Relaxed structures: BaTiO3

One point defect at a time was put into BaTiO3: O vacancy; Ti vacancy; Ba vacancy. The perfect cell has 35 atoms. Its lattice was held, and the atoms relaxed.

A neutral O vacancy in BaTiO3 (Pm-3m), 35-atom cell, relaxed in PBEsol (Quantum ESPRESSO):
34
Lattice="-3.9785 -3.9785 3.9785 0 7.957 3.9785 -7.957 3.9785 0" pbc="T T T"
Ti -2.012 -1.963 1.987
O -2.021 0.008 2.017
Ti -5.971 1.755 1.978
Ti -1.989 1.989 1.989
O -7.899 2.069 1.993
O -4.022 2.058 1.987
O -1.958 3.971 1.962
O -7.914 5.899 1.992
O -4.037 5.888 1.985
Ti -5.965 6.202 2
O -5.965 2.05 3.911
O -5.973 5.861 3.914
O -5.97 -2.006 3.963
Ba -7.926 -0.006 3.961
Ba -3.978 0 3.978
O -9.949 1.928 4.046
Ba -7.988 3.985 3.996
Ba -3.937 3.978 4.006
O -9.944 5.984 3.994
O -1.989 5.968 3.978
Ba -3.944 7.943 3.988
Ba -7.991 7.971 3.969
O -5.963 10.053 4.043
O -5.971 7.914 5.933
Ti -5.945 1.963 5.97
O -3.982 2.007 5.969
O -5.995 3.949 5.971
O -9.943 4.022 6.003
Ti -5.982 5.862 5.979
O -3.975 5.95 5.966
O -7.957 5.968 5.968
Ti -9.932 6.073 5.956
O -9.919 7.987 5.965
Ba -4.02 3.979 7.93

A neutral Ti vacancy in BaTiO3 (Pm-3m), 35-atom cell, spin-polarized, relaxed in PBEsol (Quantum ESPRESSO):
{"group": "R-3", "cell": {"a": 14.886, "c": 6.891}, "sites": [["Ba", "3b", 0, 0, 0.5], ["Ba", "18f", 0.0455, 0.8169, 0.16], ["O", "9d", 0, 0.5, 0.5], ["O", "18f", 0.0237, 0.4019, 0.8434], ["O", "18f", 0.0266, 0.8964, 0.8123], ["O", "18f", 0.0736, 0.2191, 0.4989], ["Ti", "18f", 0.0458, 0.8072, 0.6638]]}

A neutral Ba vacancy in BaTiO3 (Pm-3m), 35-atom cell, spin-polarized, relaxed in PBEsol (Quantum ESPRESSO):
{"group": "R-3", "cell": {"a": 14.886, "c": 6.891}, "sites": [["Ba", "18f", 0.0463, 0.809, 0.669], ["O", "9e", 0, 0.5, 0], ["O", "18f", 0.0241, 0.9036, 0.3381], ["O", "18f", 0.0252, 0.4054, 0.3357], ["O", "18f", 0.072, 0.2172, 0.9996], ["Ti", "3b", 0, 0, 0.5], ["Ti", "18f", 0.0447, 0.813, 0.1673]]}
